Relaxed structures: SbSBr

In SbSBr, one Br atom in 8 was replaced by Cl or Te. All runs used one cell of 24 atoms, in which the atoms and the lattice relaxed.

Cl substituting for Br in SbSBr (Pnma), 1 in 8, relaxed in PBE+D3(BJ) (VASP):
24
Lattice="0 0 7.841 8.154 0.0133 0 0.0158 9.7239 0" pbc="T T T"
S 6.81 0.479 1.027
Sb 1.032 1.29 1.027
Sb 5.093 3.57 1.027
S 2.717 4.399 1.027
Cl 0.101 6.713 1.027
Br 4.211 8.031 1.027
Br 3.96 1.708 2.991
Br 8.036 3.169 2.983
S 5.432 5.346 2.983
Sb 3.057 6.166 2.991
Sb 7.156 8.418 2.972
S 1.372 9.24 2.987
S 6.807 0.457 4.948
Sb 1.023 1.279 4.948
Sb 5.121 3.576 4.948
S 2.743 4.393 4.948
Br 0.143 6.538 4.948
Br 4.208 8.027 4.948
Br 3.96 1.708 6.904
Br 8.036 3.169 6.913
S 5.432 5.346 6.913
Sb 3.057 6.166 6.905
Sb 7.156 8.418 6.924
S 1.372 9.24 6.909

Te substituting for Br in SbSBr (Pnma), 1 in 8, spin-polarized, relaxed in PBE+D3(BJ) (VASP):
24
Lattice="0 0 7.8854 8.2127 -0.0366 0 -0.0438 9.6738 0" pbc="T T T"
S 6.836 0.475 1.033
Sb 1.002 1.294 1.033
Sb 5.165 3.505 1.033
S 2.783 4.31 1.033
Te 0.154 6.471 1.033
Br 4.185 7.982 1.033
Br 4.008 1.666 3.019
Br 8.119 3.185 2.997
S 5.464 5.282 2.988
Sb 3.065 6.082 2.996
Sb 7.084 8.338 2.967
S 1.263 9.188 2.977
S 6.838 0.5 4.976
Sb 0.958 1.271 4.976
Sb 5.15 3.491 4.976
S 2.767 4.329 4.976
Br 0.048 6.584 4.976
Br 4.136 7.958 4.976
Br 4.008 1.666 6.933
Br 8.119 3.185 6.955
S 5.464 5.282 6.964
Sb 3.065 6.082 6.956
Sb 7.084 8.338 6.985
S 1.263 9.188 6.975
